Relaxed structures: Ti2S3Se

One point defect at a time was put into Ti2S3Se: Se vacancy; S-on-Se antisite; Ti vacancy (next to 6 S). The perfect cell has 24 atoms. Its lattice was held, and the atoms relaxed.

A neutral Se vacancy in Ti2S3Se (P3m1), 24-atom cell, relaxed in PBE+D3(BJ) (GPAW):
{"group": "P3m1", "cell": {"a": 6.687, "c": 11.771}, "sites": [["S", "1a", 0, 0, 0.1827], ["S", "1b", "1/3", "2/3", 0.6241], ["S", "1b", "1/3", "2/3", 0.8768], ["S", "3d", 0.0085, 0.5043, 0.1101], ["S", "3d", 0.3322, 0.1661, 0.8773], ["S", "3d", 0.3332, 0.1666, 0.6233], ["Se", "3d", 0.5003, 0.0006, 0.3847], ["Ti", "1a", 0, 0, 0.748], ["Ti", "1b", "1/3", "2/3", 0.242], ["Ti", "3d", 0.3801, 0.1901, 0.2345], ["Ti", "3d", 0.5001, 0.0002, 0.7512]]}

A neutral S-on-Se antisite in Ti2S3Se (P3m1), 24-atom cell, relaxed in PBE+D3(BJ) (GPAW):
{"group": "P3m1", "cell": {"a": 6.687, "c": 11.771}, "sites": [["S", "1a", 0, 0, 0.6278], ["S", "1a", 0, 0, 0.881], ["S", "1c", "2/3", "1/3", 0.1167], ["S", "1c", "2/3", "1/3", 0.3719], ["S", "3d", 0.0026, 0.5013, 0.6249], ["S", "3d", 0.1677, 0.3354, 0.12], ["S", "3d", 0.5012, 0.0024, 0.8784], ["Se", "3d", 0.166, 0.3321, 0.385], ["Ti", "1a", 0, 0, 0.2371], ["Ti", "1c", "2/3", "1/3", 0.7439], ["Ti", "3d", 0.1667, 0.3334, 0.7553], ["Ti", "3d", 0.5017, 0.0034, 0.2436]]}

A neutral Ti vacancy (next to 6 S) in Ti2S3Se (P3m1), 24-atom cell, relaxed in PBE+D3(BJ) (GPAW):
{"group": "P3m1", "cell": {"a": 6.687, "c": 11.771}, "sites": [["S", "1a", 0, 0, 0.6186], ["S", "1a", 0, 0, 0.8899], ["S", "1c", "2/3", "1/3", 0.1144], ["S", "3d", 0.1669, 0.3338, 0.1163], ["S", "3d", 0.5143, 0.0285, 0.6621], ["S", "3d", 0.5143, 0.0285, 0.8467], ["Se", "1c", "2/3", "1/3", 0.3827], ["Se", "3d", 0.168, 0.3359, 0.3829], ["Ti", "1a", 0, 0, 0.241], ["Ti", "3d", 0.0005, 0.5002, 0.2377], ["Ti", "3d", 0.1531, 0.3063, 0.7545]]}
